Crystal record: YTaBr8 (P2)

This crystal was built from YTaCl8 (P2; itself made from HfCl4 by substitution) by replacing Cl by Br.

How was it computed?
PBE+D3(BJ): plane-wave DFT (VASP), gave the structure
HSE06@PBE: hybrid DFT (GPAW), at the PBE+D3(BJ) geometry
PET-OMat-S+D3(BJ): machine-learned potential, relaxed for itself

Computing times, on virtual CPUs of a shared server
Method | k-points | One run
PBE+D3(BJ) (VASP) | 4×3×4 | not given
r2SCAN+rVV10 (VASP) | 4×3×4 | not given
HSE06@PBE (GPAW) | 2×2×2 | 1.8 min on 2 CPUs
PET-OMat-S+D3(BJ) | n/a | under 1 s on 1 CPU
One run is the wall time to compute the 10-atom cell from scratch, at fixed geometry with those k-points, plus any analysis of its bands, orbitals and charges, which differs between methods.

The formation energy's elemental references include the Br2 molecule.

Where are the atoms?
The crystal is monoclinic (P2). Its primitive cell in POSCAR format:
YTaBr8
1.0
6.5577 0 0.1866
0 7.7895 0
-1.9431 0 6.3129
Br Y Ta
8 1 1
Direct
0.2549 0.625 0.2712
0.7451 0.625 0.7288
0.7838 0.8634 0.265
0.2162 0.8634 0.735
0.7255 0.1178 0.7852
0.2745 0.1178 0.2148
0.7885 0.4028 0.2641
0.2115 0.4028 0.7359
0.5 0.3244 0.5
0 0.6576 0.5

Y has 6 Br at 2.62 to 3.01 Å; Ta has 6 Br at 2.41 to 2.67 Å.

What does the calculation predict?
Method | Band gap (eV) | Formation energy (eV/atom) | Volume per atom (Å³) | Harmonic-mean electron mass (m_e)
PBE+D3(BJ) | 1.41 | −1.489 | 32.53 | 1.677
HSE06@PBE | 2.74 | n/a | n/a | n/a
PET-OMat-S+D3(BJ) | n/a | −1.552 | 32.61 | n/a

In PBE+D3(BJ) the gap is indirect; the valence edge is mainly Br p; the conduction edge is mainly Ta d.

What is known of its stability?
At 0 K, PET-OMat-S+D3(BJ) finds almost no stiffness against one strain.